Relaxed structures: GeC

Films of GeC with (11-20) faces were cut to different thicknesses. Each has the bulk's composition, and bare surfaces. The in-plane lattice was held at the bulk's, and all atoms relaxed.

GeC (P-6m2), relaxed in r2SCAN:
{"group": "P-6m2", "cell": {"a": 3.218, "c": 10.814}, "sites": [["C", "2g", 0, 0, 0.1773], ["C", "2i", "2/3", "1/3", 0.4255], ["Ge", "2g", 0, 0, 0.3596], ["Ge", "2h", "1/3", "2/3", 0.1145]]}

GeC (P-6m2), relaxed in PBEsol:
{"group": "P-6m2", "cell": {"a": 3.214, "c": 10.805}, "sites": [["C", "2g", 0, 0, 0.1774], ["C", "2i", "2/3", "1/3", 0.4262], ["Ge", "2g", 0, 0, 0.3597], ["Ge", "2h", "1/3", "2/3", 0.1145]]}

GeC (P-6m2), relaxed in r2SCAN+D3(BJ):
{"group": "P-6m2", "cell": {"a": 3.208, "c": 10.78}, "sites": [["C", "2g", 0, 0, 0.1771], ["C", "2i", "2/3", "1/3", 0.4254], ["Ge", "2g", 0, 0, 0.3595], ["Ge", "2h", "1/3", "2/3", 0.1143]]}

The (11-20) surface of GeC (P-6m2), 4.8 Å film, relaxed in r2SCAN:
24
Lattice="10.8145 0 0 0 5.5742 0 0 0 16.2142" pbc="T T F"
C 1.961 2.784 6.518
Ge 3.823 2.797 6.504
Ge 6.991 2.797 6.504
C 8.854 2.784 6.518
Ge 1.18 1.084 6.706
Ge 9.634 1.084 6.706
C 4.74 4.513 6.694
C 6.075 4.513 6.694
Ge 3.88 0.026 8.107
Ge 6.935 0.026 8.107
C 4.658 1.842 8.107
C 6.157 1.842 8.107
Ge 1.244 3.704 8.107
Ge 9.57 3.704 8.107
C 1.967 5.519 8.107
C 8.848 5.519 8.107
Ge 1.18 1.084 9.508
Ge 9.634 1.084 9.508
C 4.74 4.513 9.52
C 6.075 4.513 9.52
C 1.961 2.784 9.696
Ge 3.823 2.797 9.71
Ge 6.991 2.797 9.71
C 8.854 2.784 9.696

The (11-20) surface of GeC (P-6m2), 4.8 Å film, relaxed in PBEsol:
24
Lattice="10.8052 0 0 0 5.5671 0 0 0 16.2142" pbc="T T F"
C 1.954 2.783 6.505
Ge 3.819 2.796 6.516
Ge 6.986 2.796 6.516
C 8.851 2.783 6.505
Ge 1.18 1.079 6.706
Ge 9.625 1.079 6.706
C 4.733 4.51 6.695
C 6.072 4.51 6.695
Ge 3.875 0.025 8.107
Ge 6.93 0.025 8.107
C 4.658 1.842 8.107
C 6.147 1.842 8.107
Ge 1.244 3.69 8.107
Ge 9.561 3.69 8.107
C 1.963 5.51 8.107
C 8.843 5.51 8.107
Ge 1.18 1.079 9.509
Ge 9.625 1.079 9.509
C 4.733 4.51 9.519
C 6.072 4.51 9.519
C 1.954 2.783 9.709
Ge 3.819 2.796 9.698
Ge 6.986 2.796 9.698
C 8.851 2.783 9.709

The (11-20) surface of GeC (P-6m2), 4.8 Å film, relaxed in r2SCAN+D3(BJ):
24
Lattice="10.7803 0 0 0 5.5568 0 0 0 16.2142" pbc="T T F"
C 1.952 2.774 6.515
Ge 3.812 2.789 6.501
Ge 6.968 2.789 6.501
C 8.828 2.774 6.515
Ge 1.177 1.072 6.703
Ge 9.603 1.072 6.703
C 4.723 4.506 6.691
C 6.057 4.506 6.691
Ge 3.867 0.029 8.107
Ge 6.914 0.029 8.107
C 4.642 1.842 8.107
C 6.139 1.842 8.107
Ge 1.24 3.687 8.107
Ge 9.54 3.687 8.107
C 1.959 5.5 8.107
C 8.821 5.5 8.107
Ge 1.177 1.072 9.511
Ge 9.603 1.072 9.511
C 4.723 4.506 9.523
C 6.057 4.506 9.523
C 1.952 2.774 9.699
Ge 3.812 2.789 9.713
Ge 6.968 2.789 9.713
C 8.828 2.774 9.699

The (11-20) surface of GeC (P-6m2), 6.4 Å film, relaxed in r2SCAN:
32
Lattice="10.8145 0 0 0 5.5742 0 0 0 17.8214" pbc="T T F"
Ge 3.974 2.746 6.369
Ge 6.841 2.746 6.369
C 2.056 2.746 6.505
C 8.758 2.746 6.505
Ge 1.192 1.122 6.744
Ge 9.622 1.122 6.744
C 4.745 4.547 6.749
C 6.069 4.547 6.749
Ge 1.246 3.704 7.966
Ge 9.569 3.704 7.966
Ge 3.872 0.027 8.148
Ge 6.943 0.027 8.148
C 4.663 1.855 8.107
C 6.151 1.855 8.107
C 1.923 5.55 8.118
C 8.892 5.55 8.118
C 1.923 2.763 9.703
Ge 3.872 2.814 9.673
Ge 6.943 2.814 9.673
C 8.892 2.763 9.703
C 4.663 4.642 9.714
C 6.151 4.642 9.714
Ge 1.246 0.917 9.855
Ge 9.569 0.917 9.855
C 4.745 1.759 11.072
C 6.069 1.759 11.072
Ge 1.192 3.909 11.077
Ge 9.622 3.909 11.077
C 2.056 5.533 11.316
C 8.758 5.533 11.316
Ge 3.974 5.533 11.452
Ge 6.841 5.533 11.452

The (11-20) surface of GeC (P-6m2), 6.4 Å film, relaxed in PBEsol:
32
Lattice="10.8052 0 0 0 5.5671 0 0 0 17.8214" pbc="T T F"
Ge 3.976 2.744 6.37
Ge 6.829 2.744 6.37
C 2.058 2.743 6.5
C 8.747 2.743 6.5
Ge 1.19 1.119 6.753
Ge 9.615 1.119 6.753
C 4.737 4.543 6.753
C 6.068 4.543 6.753
Ge 1.245 3.694 7.97
Ge 9.56 3.694 7.97
C 4.664 1.855 8.111
C 6.141 1.855 8.111
C 1.92 5.541 8.127
C 8.885 5.541 8.127
Ge 3.866 0.03 8.151
Ge 6.939 0.03 8.151
C 1.92 2.757 9.694
Ge 3.866 2.813 9.671
Ge 6.939 2.813 9.671
C 8.885 2.757 9.694
C 4.664 4.639 9.711
C 6.141 4.639 9.711
Ge 1.245 0.911 9.852
Ge 9.56 0.911 9.852
C 4.737 1.76 11.069
C 6.068 1.76 11.069
Ge 1.19 3.902 11.068
Ge 9.615 3.902 11.068
C 2.058 5.527 11.322
C 8.747 5.527 11.322
Ge 3.976 5.528 11.451
Ge 6.829 5.528 11.451

The (11-20) surface of GeC (P-6m2), 6.4 Å film, relaxed in r2SCAN+D3(BJ):
32
Lattice="10.7803 0 0 0 5.5568 0 0 0 17.8214" pbc="T T F"
Ge 3.963 2.739 6.367
Ge 6.817 2.739 6.367
C 2.047 2.737 6.496
C 8.734 2.737 6.496
Ge 1.19 1.112 6.742
Ge 9.591 1.112 6.742
C 4.728 4.539 6.747
C 6.052 4.539 6.747
Ge 1.241 3.686 7.965
Ge 9.539 3.686 7.965
Ge 3.858 0.03 8.15
Ge 6.922 0.03 8.15
C 4.647 1.855 8.108
C 6.134 1.855 8.108
C 1.914 5.529 8.12
C 8.866 5.529 8.12
C 1.914 2.751 9.701
Ge 3.858 2.809 9.672
Ge 6.922 2.809 9.672
C 8.866 2.751 9.701
C 4.647 4.633 9.714
C 6.134 4.633 9.714
Ge 1.241 0.907 9.856
Ge 9.539 0.907 9.856
C 4.728 1.761 11.074
C 6.052 1.761 11.074
Ge 1.19 3.891 11.079
Ge 9.591 3.891 11.079
C 2.047 5.515 11.326
C 8.734 5.515 11.326
Ge 3.963 5.517 11.455
Ge 6.817 5.517 11.455

The (11-20) surface of GeC (P-6m2), 8.0 Å film, relaxed in r2SCAN:
40
Lattice="10.8145 0 0 0 5.5742 0 0 0 19.4285" pbc="T T F"
Ge 3.971 2.751 6.378
Ge 6.843 2.751 6.378
C 2.06 2.743 6.506
C 8.754 2.743 6.506
Ge 1.184 1.112 6.68
Ge 9.631 1.112 6.68
C 4.744 4.551 6.736
C 6.071 4.551 6.736
Ge 1.252 3.683 8.005
Ge 9.563 3.683 8.005
Ge 3.874 0.032 8.11
Ge 6.941 0.032 8.11
C 1.93 5.542 8.079
C 8.885 5.542 8.079
C 4.668 1.855 8.153
C 6.147 1.855 8.153
Ge 1.229 0.93 9.714
Ge 9.586 0.93 9.714
C 1.899 2.8 9.714
Ge 3.858 2.814 9.714
Ge 6.957 2.814 9.714
C 8.916 2.8 9.714
C 4.635 4.662 9.714
C 6.179 4.662 9.714
Ge 3.874 0.032 11.318
Ge 6.941 0.032 11.318
C 4.668 1.855 11.275
C 6.147 1.855 11.275
C 1.93 5.542 11.35
C 8.885 5.542 11.35
Ge 1.252 3.683 11.423
Ge 9.563 3.683 11.423
Ge 1.184 1.112 12.748
Ge 9.631 1.112 12.748
C 4.744 4.551 12.692
C 6.071 4.551 12.692
C 2.06 2.743 12.923
C 8.754 2.743 12.923
Ge 3.971 2.751 13.051
Ge 6.843 2.751 13.051

The (11-20) surface of GeC (P-6m2), 8.0 Å film, relaxed in PBEsol:
40
Lattice="10.8052 0 0 0 5.5671 0 0 0 19.4285" pbc="T T F"
Ge 3.973 2.746 6.381
Ge 6.832 2.746 6.381
C 2.062 2.741 6.504
C 8.743 2.741 6.504
Ge 1.181 1.107 6.685
Ge 9.624 1.107 6.685
C 4.737 4.546 6.74
C 6.069 4.546 6.74
Ge 1.252 3.673 8.007
Ge 9.554 3.673 8.007
Ge 3.867 0.034 8.112
Ge 6.938 0.034 8.112
C 1.926 5.533 8.083
C 8.879 5.533 8.083
C 4.668 1.856 8.16
C 6.137 1.856 8.16
Ge 1.225 0.929 9.714
Ge 9.58 0.929 9.714
C 1.896 2.796 9.714
Ge 3.852 2.815 9.714
Ge 6.953 2.815 9.714
C 8.909 2.796 9.714
C 4.639 4.659 9.714
C 6.167 4.659 9.714
Ge 3.867 0.034 11.316
Ge 6.938 0.034 11.316
C 4.668 1.856 11.268
C 6.137 1.856 11.268
C 1.926 5.533 11.346
C 8.879 5.533 11.346
Ge 1.252 3.673 11.421
Ge 9.554 3.673 11.421
Ge 1.181 1.107 12.743
Ge 9.624 1.107 12.743
C 4.737 4.546 12.688
C 6.069 4.546 12.688
C 2.062 2.741 12.925
C 8.743 2.741 12.925
Ge 3.973 2.746 13.047
Ge 6.832 2.746 13.047

The (11-20) surface of GeC (P-6m2), 8.0 Å film, relaxed in r2SCAN+D3(BJ):
40
Lattice="10.7803 0 0 0 5.5568 0 0 0 19.4285" pbc="T T F"
Ge 3.959 2.743 6.382
Ge 6.822 2.743 6.382
C 2.05 2.734 6.504
C 8.731 2.734 6.504
Ge 1.181 1.103 6.683
Ge 9.6 1.103 6.683
C 4.726 4.542 6.737
C 6.054 4.542 6.737
Ge 1.246 3.667 8.008
Ge 9.535 3.667 8.008
Ge 3.861 0.035 8.114
Ge 6.92 0.035 8.114
C 1.922 5.521 8.083
C 8.858 5.521 8.083
C 4.65 1.854 8.155
C 6.13 1.854 8.155
Ge 1.223 0.924 9.714
Ge 9.557 0.924 9.714
C 1.89 2.788 9.714
Ge 3.845 2.807 9.714
Ge 6.936 2.807 9.714
C 8.89 2.788 9.714
C 4.62 4.65 9.714
C 6.16 4.65 9.714
Ge 3.861 0.035 11.314
Ge 6.92 0.035 11.314
C 4.65 1.854 11.274
C 6.13 1.854 11.274
C 1.922 5.521 11.345
C 8.858 5.521 11.345
Ge 1.246 3.667 11.42
Ge 9.535 3.667 11.42
Ge 1.181 1.103 12.746
Ge 9.6 1.103 12.746
C 4.726 4.542 12.692
C 6.054 4.542 12.692
C 2.05 2.734 12.925
C 8.731 2.734 12.925
Ge 3.959 2.743 13.047
Ge 6.822 2.743 13.047
